Relaxed structures: Au3Cu

In Au3Cu, a fraction x of the Cu atoms was replaced by Ag. Every composition used one cell of 12 atoms with 3 of these sites, and the atoms and the lattice relaxed.

Au3Cu (Cmmm), relaxed in PBEsol:
{"group": "Cmmm", "cell": {"a": 4.067, "b": 4.071, "c": 7.54}, "sites": [["Au", "2d", 0, 0, 0.5], ["Au", "4l", 0, 0.5, 0.2259], ["Cu", "2a", 0, 0, 0]]}

Au3Cu (Cmmm), relaxed in r2SCAN:
{"group": "Cmmm", "cell": {"a": 4.115, "b": 4.124, "c": 7.56}, "sites": [["Au", "2d", 0, 0, 0.5], ["Au", "4l", 0, 0.5, 0.2243], ["Cu", "2a", 0, 0, 0]]}

Au3Cu (Cmmm), relaxed in HSE06:
{"group": "Cmmm", "cell": {"a": 4.103, "b": 4.108, "c": 7.684}, "sites": [["Au", "2d", 0, 0, 0.5], ["Au", "4l", 0, 0.5, 0.2275], ["Cu", "2a", 0, 0, 0]]}

Au3Cu (Cmmm), relaxed in HISS:
{"group": "Cmmm", "cell": {"a": 4.1, "b": 4.103, "c": 7.675}, "sites": [["Au", "2d", 0, 0, 0.5], ["Au", "4l", 0, 0.5, 0.2279], ["Cu", "2a", 0, 0, 0]]}

Au9Cu2Ag (Cmmm), relaxed in r2SCAN:
{"group": "Cmmm", "cell": {"a": 4.029, "b": 12.323, "c": 8.007}, "sites": [["Ag", "2a", 0, 0, 0], ["Au", "2d", 0, 0, 0.5], ["Au", "4j", 0, 0.3328, 0.5], ["Au", "4l", 0, 0.5, 0.2408], ["Au", "8n", 0, 0.1698, 0.2302], ["Cu", "4i", 0, 0.3318, 0]]}

Au9Cu2Ag (Cmmm), relaxed in HSE06:
{"group": "Cmmm", "cell": {"a": 4.022, "b": 12.305, "c": 8.095}, "sites": [["Ag", "2a", 0, 0, 0], ["Au", "2d", 0, 0, 0.5], ["Au", "4j", 0, 0.3328, 0.5], ["Au", "4l", 0, 0.5, 0.2424], ["Au", "8n", 0, 0.1692, 0.2337], ["Cu", "4i", 0, 0.3311, 0]]}

Au9Cu2Ag (Cmmm), relaxed in HISS:
{"group": "Cmmm", "cell": {"a": 4.019, "b": 12.285, "c": 8.094}, "sites": [["Ag", "2a", 0, 0, 0], ["Au", "2d", 0, 0, 0.5], ["Au", "4j", 0, 0.3329, 0.5], ["Au", "4l", 0, 0.5, 0.2426], ["Au", "8n", 0, 0.1691, 0.2343], ["Cu", "4i", 0, 0.331, 0]]}

Au9CuAg2 (Cmmm), relaxed in HSE06:
{"group": "Cmmm", "cell": {"a": 4.035, "b": 12.261, "c": 8.313}, "sites": [["Ag", "4i", 0, 0.3361, 0], ["Au", "2d", 0, 0, 0.5], ["Au", "4j", 0, 0.3334, 0.5], ["Au", "4l", 0, 0.5, 0.2408], ["Au", "8n", 0, 0.1648, 0.2451], ["Cu", "2a", 0, 0, 0]]}

Au9CuAg2 (Cmmm), relaxed in HISS:
{"group": "Cmmm", "cell": {"a": 4.034, "b": 12.234, "c": 8.315}, "sites": [["Ag", "4i", 0, 0.3362, 0], ["Au", "2d", 0, 0, 0.5], ["Au", "4j", 0, 0.3334, 0.5], ["Au", "4l", 0, 0.5, 0.2414], ["Au", "8n", 0, 0.1649, 0.2454], ["Cu", "2a", 0, 0, 0]]}

Au3Ag (Cmmm), relaxed in PBEsol:
{"group": "Cmmm", "cell": {"a": 4.032, "b": 4.053, "c": 8.266}, "sites": [["Ag", "2a", 0, 0, 0], ["Au", "2d", 0, 0, 0.5], ["Au", "4l", 0, 0.5, 0.2479]]}

Au3Ag (Cmmm), relaxed in r2SCAN:
{"group": "Cmmm", "cell": {"a": 4.072, "b": 4.079, "c": 8.402}, "sites": [["Ag", "2a", 0, 0, 0], ["Au", "2d", 0, 0, 0.5], ["Au", "4l", 0, 0.5, 0.2478]]}

Au3Ag (Cmmm), relaxed in HSE06:
{"group": "Cmmm", "cell": {"a": 4.082, "b": 4.092, "c": 8.406}, "sites": [["Ag", "2a", 0, 0, 0], ["Au", "2d", 0, 0, 0.5], ["Au", "4l", 0, 0.5, 0.2493]]}

Au3Ag (Cmmm), relaxed in HISS:
{"group": "Cmmm", "cell": {"a": 4.078, "b": 4.088, "c": 8.405}, "sites": [["Ag", "2a", 0, 0, 0], ["Au", "2d", 0, 0, 0.5], ["Au", "4l", 0, 0.5, 0.2496]]}
